Relaxed structures: Ga3AlPSb3

In Ga3AlPSb3, one Sb atom in 12 (next to 4 Ga) was replaced by Si, Ge or Se. All runs used one cell of 32 atoms, in which the atoms and the lattice relaxed.

Ga3AlPSb3 (Amm2), relaxed in r2SCAN:
{"group": "Amm2", "cell": {"a": 4.216, "b": 8.456, "c": 11.942}, "sites": [["Al", "2a", 0, 0, 0.015], ["Ga", "2a", 0, 0, 0.4986], ["Ga", "4e", 0.5, 0.2349, 0.2433], ["P", "2b", 0.5, 0, 0.1254], ["Sb", "2b", 0.5, 0, 0.6252], ["Sb", "4d", 0, 0.2491, 0.8746]]}

Ga3AlPSb3 (Amm2), relaxed in PBEsol:
{"group": "Amm2", "cell": {"a": 4.204, "b": 8.43, "c": 11.894}, "sites": [["Al", "2a", 0, 0, 0.0155], ["Ga", "2a", 0, 0, 0.4984], ["Ga", "4e", 0.5, 0.2348, 0.2431], ["P", "2b", 0.5, 0, 0.1256], ["Sb", "2b", 0.5, 0, 0.6252], ["Sb", "4d", 0, 0.2485, 0.8746]]}

Ga3AlPSb3 (Amm2), relaxed in r2SCAN+SOC:
{"group": "Amm2", "cell": {"a": 4.216, "b": 8.455, "c": 11.941}, "sites": [["Al", "2a", 0, 0, 0.0148], ["Ga", "2a", 0, 0, 0.4988], ["Ga", "4e", 0.5, 0.2347, 0.2433], ["P", "2b", 0.5, 0, 0.1252], ["Sb", "2b", 0.5, 0, 0.6254], ["Sb", "4d", 0, 0.2492, 0.8746]]}

Si substituting for Sb (next to 4 Ga) in Ga3AlPSb3 (Amm2), 1 in 12, relaxed in r2SCAN:
{"group": "Imm2", "cell": {"a": 8.401, "b": 16.687, "c": 11.922}, "sites": [["Al", "4d", 0, 0.1256, 0.0152], ["Al", "4d", 0, 0.3764, 0.0153], ["Ga", "4c", 0.234, 0, 0.2443], ["Ga", "4c", 0.2473, 0, 0.7316], ["Ga", "4d", 0, 0.115, 0.5083], ["Ga", "4d", 0, 0.3751, 0.4949], ["Ga", "8e", 0.2345, 0.2496, 0.2439], ["P", "2a", 0, 0, 0.1256], ["P", "2b", 0, 0.5, 0.1269], ["P", "4d", 0, 0.2505, 0.1258], ["Sb", "2b", 0, 0.5, 0.6258], ["Sb", "4d", 0, 0.249, 0.6242], ["Sb", "8e", 0.2466, 0.1229, 0.8724], ["Sb", "8e", 0.2474, 0.1249, 0.3777], ["Si", "2a", 0, 0, 0.6263]]}

Si substituting for Sb (next to 4 Ga) in Ga3AlPSb3 (Amm2), 1 in 12, relaxed in PBEsol:
{"group": "Imm2", "cell": {"a": 8.375, "b": 16.628, "c": 11.882}, "sites": [["Al", "4d", 0, 0.1236, 0.9846], ["Al", "4d", 0, 0.3744, 0.9845], ["Ga", "4c", 0.2338, 0.5, 0.7557], ["Ga", "4c", 0.2478, 0.5, 0.2688], ["Ga", "4d", 0, 0.1249, 0.5053], ["Ga", "4d", 0, 0.3851, 0.4917], ["Ga", "8e", 0.2344, 0.2503, 0.7563], ["P", "2a", 0, 0, 0.8727], ["P", "2b", 0, 0.5, 0.8742], ["P", "4d", 0, 0.2494, 0.8741], ["Sb", "2a", 0, 0, 0.3739], ["Sb", "4d", 0, 0.2509, 0.3759], ["Sb", "8e", 0.2463, 0.3773, 0.1277], ["Sb", "8e", 0.2475, 0.375, 0.6222], ["Si", "2b", 0, 0.5, 0.3733]]}

Si substituting for Sb (next to 4 Ga) in Ga3AlPSb3 (Amm2), 1 in 12, relaxed in r2SCAN+SOC:
{"group": "Imm2", "cell": {"a": 8.397, "b": 16.712, "c": 11.909}, "sites": [["Al", "4d", 0, 0.1236, 0.9848], ["Al", "4d", 0, 0.3744, 0.9849], ["Ga", "4c", 0.2336, 0.5, 0.7556], ["Ga", "4c", 0.2475, 0.5, 0.2684], ["Ga", "4d", 0, 0.125, 0.5046], ["Ga", "4d", 0, 0.385, 0.4911], ["Ga", "8e", 0.2342, 0.2503, 0.756], ["P", "2a", 0, 0, 0.8734], ["P", "2b", 0, 0.5, 0.8746], ["P", "4d", 0, 0.2495, 0.8745], ["Sb", "2a", 0, 0, 0.3741], ["Sb", "4d", 0, 0.251, 0.3759], ["Sb", "8e", 0.2468, 0.3771, 0.1277], ["Sb", "8e", 0.2473, 0.3751, 0.6225], ["Si", "2b", 0, 0.5, 0.3738]]}

Ge substituting for Sb (next to 4 Ga) in Ga3AlPSb3 (Amm2), 1 in 12, relaxed in r2SCAN:
{"group": "Imm2", "cell": {"a": 8.412, "b": 16.706, "c": 11.934}, "sites": [["Al", "4d", 0, 0.1255, 0.0152], ["Al", "4d", 0, 0.3762, 0.0152], ["Ga", "4c", 0.234, 0, 0.2441], ["Ga", "4c", 0.2497, 0.5, 0.2333], ["Ga", "4d", 0, 0.1163, 0.5064], ["Ga", "4d", 0, 0.3749, 0.4957], ["Ga", "8e", 0.2345, 0.2499, 0.2437], ["Ge", "2a", 0, 0, 0.6269], ["P", "2a", 0, 0, 0.1256], ["P", "2b", 0, 0.5, 0.1267], ["P", "4d", 0, 0.2505, 0.1257], ["Sb", "2b", 0, 0.5, 0.6258], ["Sb", "4d", 0, 0.2489, 0.6244], ["Sb", "8e", 0.2472, 0.1232, 0.873], ["Sb", "8e", 0.2481, 0.125, 0.3771]]}

Ge substituting for Sb (next to 4 Ga) in Ga3AlPSb3 (Amm2), 1 in 12, relaxed in PBEsol:
{"group": "Imm2", "cell": {"a": 8.387, "b": 16.649, "c": 11.893}, "sites": [["Al", "4d", 0, 0.1238, 0.9847], ["Al", "4d", 0, 0.3744, 0.9845], ["Ga", "4c", 0.2339, 0.5, 0.756], ["Ga", "4c", 0.2492, 0, 0.767], ["Ga", "4d", 0, 0.1251, 0.5044], ["Ga", "4d", 0, 0.3837, 0.4937], ["Ga", "8e", 0.2345, 0.25, 0.7565], ["Ge", "2b", 0, 0.5, 0.3728], ["P", "2a", 0, 0, 0.873], ["P", "2b", 0, 0.5, 0.8742], ["P", "4d", 0, 0.2494, 0.8741], ["Sb", "2a", 0, 0, 0.3739], ["Sb", "4d", 0, 0.2511, 0.3756], ["Sb", "8e", 0.2469, 0.377, 0.127], ["Sb", "8e", 0.2482, 0.3749, 0.623]]}

Ge substituting for Sb (next to 4 Ga) in Ga3AlPSb3 (Amm2), 1 in 12, relaxed in r2SCAN+SOC:
{"group": "Imm2", "cell": {"a": 8.41, "b": 16.73, "c": 11.919}, "sites": [["Al", "4d", 0, 0.1255, 0.015], ["Al", "4d", 0, 0.3762, 0.0151], ["Ga", "4c", 0.2337, 0, 0.2442], ["Ga", "4c", 0.2495, 0.5, 0.2333], ["Ga", "4d", 0, 0.1163, 0.507], ["Ga", "4d", 0, 0.3749, 0.4962], ["Ga", "8e", 0.2342, 0.2499, 0.2438], ["Ge", "2a", 0, 0, 0.6267], ["P", "2a", 0, 0, 0.1253], ["P", "2b", 0, 0.5, 0.1264], ["P", "4d", 0, 0.2505, 0.1254], ["Sb", "2b", 0, 0.5, 0.6259], ["Sb", "4d", 0, 0.2489, 0.6244], ["Sb", "8e", 0.2474, 0.1232, 0.8729], ["Sb", "8e", 0.2479, 0.125, 0.3769]]}

Se substituting for Sb (next to 4 Ga) in Ga3AlPSb3 (Amm2), 1 in 12, relaxed in r2SCAN:
{"group": "Imm2", "cell": {"a": 8.549, "b": 16.739, "c": 11.81}, "sites": [["Al", "4d", 0, 0.1245, 0.0138], ["Al", "4d", 0, 0.3744, 0.015], ["Ga", "4c", 0.2341, 0.5, 0.2364], ["Ga", "4c", 0.2345, 0, 0.2415], ["Ga", "4d", 0, 0.1229, 0.5043], ["Ga", "4d", 0, 0.3758, 0.4938], ["Ga", "8e", 0.2322, 0.2483, 0.2439], ["P", "2a", 0, 0, 0.1254], ["P", "2b", 0, 0.5, 0.1228], ["P", "4d", 0, 0.2491, 0.1256], ["Sb", "2b", 0, 0.5, 0.6262], ["Sb", "4d", 0, 0.2514, 0.6288], ["Sb", "8e", 0.2464, 0.1244, 0.8721], ["Sb", "8e", 0.2494, 0.1232, 0.3787], ["Se", "2a", 0, 0, 0.6284]]}

Se substituting for Sb (next to 4 Ga) in Ga3AlPSb3 (Amm2), 1 in 12, relaxed in PBEsol:
{"group": "Imm2", "cell": {"a": 8.524, "b": 16.705, "c": 11.758}, "sites": [["Al", "4d", 0, 0.1257, 0.9846], ["Al", "4d", 0, 0.3755, 0.9858], ["Ga", "4c", 0.2342, 0.5, 0.7585], ["Ga", "4c", 0.2345, 0, 0.7644], ["Ga", "4d", 0, 0.124, 0.5071], ["Ga", "4d", 0, 0.3773, 0.4947], ["Ga", "8e", 0.2321, 0.2519, 0.7561], ["P", "2a", 0, 0, 0.8774], ["P", "2b", 0, 0.5, 0.8746], ["P", "4d", 0, 0.2509, 0.8743], ["Sb", "2a", 0, 0, 0.3739], ["Sb", "4d", 0, 0.2481, 0.3711], ["Sb", "8e", 0.2455, 0.3758, 0.1284], ["Sb", "8e", 0.2494, 0.3769, 0.6211], ["Se", "2b", 0, 0.5, 0.3707]]}

Se substituting for Sb (next to 4 Ga) in Ga3AlPSb3 (Amm2), 1 in 12, relaxed in r2SCAN+SOC:
{"group": "Imm2", "cell": {"a": 8.549, "b": 16.743, "c": 11.808}, "sites": [["Al", "4d", 0, 0.1256, 0.985], ["Al", "4d", 0, 0.3755, 0.9862], ["Ga", "4c", 0.234, 0, 0.7637], ["Ga", "4c", 0.2344, 0.5, 0.7584], ["Ga", "4d", 0, 0.1242, 0.5062], ["Ga", "4d", 0, 0.3772, 0.4956], ["Ga", "8e", 0.2322, 0.2517, 0.7561], ["P", "2a", 0, 0, 0.8772], ["P", "2b", 0, 0.5, 0.8747], ["P", "4d", 0, 0.2508, 0.8744], ["Sb", "2a", 0, 0, 0.3738], ["Sb", "4d", 0, 0.2486, 0.3712], ["Sb", "8e", 0.2464, 0.3757, 0.1279], ["Sb", "8e", 0.2494, 0.3768, 0.6213], ["Se", "2b", 0, 0.5, 0.3715]]}
